Relaxed structures: Cd2Zn2S3Se

In Cd2Zn2S3Se, one Cd atom in 8 (next to 1 S and 3 Se) was replaced by Li, Al or Au. All runs used one cell of 32 atoms, in which the atoms and the lattice relaxed.

Li substituting for Cd (next to 1 S and 3 Se) in Cd2Zn2S3Se (P3m1), 1 in 8, spin-polarized, relaxed in PBEsol (GPAW):
{"group": "P3m1", "cell": {"a": 7.843, "c": 13.273}, "sites": [["Cd", "1b", "1/3", "2/3", 0.7356], ["Cd", "3d", 0.3325, 0.1662, 0.7399], ["Cd", "3d", 0.5053, 0.0107, 0.0181], ["Li", "1a", 0, 0, 0.0338], ["S", "1a", 0, 0, 0.2085], ["S", "1a", 0, 0, 0.662], ["S", "1c", "2/3", "1/3", 0.436], ["S", "3d", 0.0003, 0.5001, 0.2064], ["S", "3d", 0.1672, 0.3344, 0.4364], ["S", "3d", 0.501, 0.002, 0.6634], ["Se", "1b", "1/3", "2/3", 0.9321], ["Se", "3d", 0.3068, 0.1534, 0.9345], ["Zn", "1a", 0, 0, 0.4874], ["Zn", "1c", "2/3", "1/3", 0.2604], ["Zn", "3d", 0.0001, 0.5, 0.4886], ["Zn", "3d", 0.1643, 0.3286, 0.2606]]}

Al substituting for Cd (next to 1 S and 3 Se) in Cd2Zn2S3Se (P3m1), 1 in 8, relaxed in PBEsol (GPAW):
{"group": "P3m1", "cell": {"a": 7.94, "c": 13.227}, "sites": [["Al", "1a", 0, 0, 0.0173], ["Cd", "1b", "1/3", "2/3", 0.731], ["Cd", "3d", 0.0063, 0.5031, 0.0232], ["Cd", "3d", 0.3313, 0.1656, 0.7373], ["S", "1a", 0, 0, 0.1937], ["S", "1a", 0, 0, 0.6635], ["S", "1c", "2/3", "1/3", 0.4379], ["S", "3d", 0.1658, 0.3316, 0.4359], ["S", "3d", 0.5004, 0.0008, 0.2106], ["S", "3d", 0.5013, 0.0027, 0.6639], ["Se", "1b", "1/3", "2/3", 0.9292], ["Se", "3d", 0.3169, 0.1585, 0.9404], ["Zn", "1a", 0, 0, 0.4881], ["Zn", "1c", "2/3", "1/3", 0.2627], ["Zn", "3d", 0.1675, 0.335, 0.2598], ["Zn", "3d", 0.5002, 0.0003, 0.4879]]}

Au substituting for Cd (next to 1 S and 3 Se) in Cd2Zn2S3Se (P3m1), 1 in 8, spin-polarized, relaxed in PBEsol (GPAW) (doubtful):
{"group": "P3m1", "cell": {"a": 7.878, "c": 13.304}, "sites": [["Au", "1a", 0, 0, 0.0349], ["Cd", "1b", "1/3", "2/3", 0.735], ["Cd", "3d", 0.3325, 0.1662, 0.7371], ["Cd", "3d", 0.5012, 0.0024, 0.0196], ["S", "1a", 0, 0, 0.2131], ["S", "1a", 0, 0, 0.6614], ["S", "1c", "2/3", "1/3", 0.4361], ["S", "3d", 0.1672, 0.3344, 0.4367], ["S", "3d", 0.5001, 0.0002, 0.2072], ["S", "3d", 0.5005, 0.0011, 0.6626], ["Se", "1b", "1/3", "2/3", 0.9311], ["Se", "3d", 0.3206, 0.1603, 0.9331], ["Zn", "1a", 0, 0, 0.4874], ["Zn", "1c", "2/3", "1/3", 0.2612], ["Zn", "3d", 0.1669, 0.3338, 0.2615], ["Zn", "3d", 0.5, 0.0001, 0.4888]]}
